Relaxed structures: Pb3S2Se

In Pb3S2Se, every Pb atom was replaced by Sr or Ba. Each began in the structure of Pb3S2Se, and the atoms and the lattice relaxed within its symmetry.

Pb3S2Se (P-3m1), relaxed in LDA (SIESTA):
{"group": "P-3m1", "cell": {"a": 4.207, "c": 10.304}, "sites": [["Pb", "1b", 0, 0, 0.5], ["Pb", "2d", "1/3", "2/3", 0.8244], ["S", "2d", "1/3", "2/3", 0.3376], ["Se", "1a", 0, 0, 0]]}

Sr3S2Se (P-3m1), relaxed in LDA (SIESTA):
{"group": "P-3m1", "cell": {"a": 4.238, "c": 10.392}, "sites": [["S", "2d", "1/3", "2/3", 0.337], ["Se", "1a", 0, 0, 0], ["Sr", "1b", 0, 0, 0.5], ["Sr", "2d", "1/3", "2/3", 0.8257]]}

Ba3S2Se (P-3m1), held on the lattice of Pb3S2Se, relaxed in PBEsol (our DFT code):
{"group": "P-3m1", "cell": {"a": 4.22, "c": 10.334}, "sites": [["Ba", "1b", 0, 0, 0.5], ["Ba", "2d", "1/3", "2/3", 0.825], ["S", "2d", "1/3", "2/3", 0.3373], ["Se", "1a", 0, 0, 0]]}

Ba3S2Se (P-3m1), held on the lattice of Pb3S2Se, relaxed in LDA (SIESTA):
{"group": "P-3m1", "cell": {"a": 4.207, "c": 10.304}, "sites": [["Ba", "1b", 0, 0, 0.5], ["Ba", "2d", "1/3", "2/3", 0.8251], ["S", "2d", "1/3", "2/3", 0.3373], ["Se", "1a", 0, 0, 0]]}
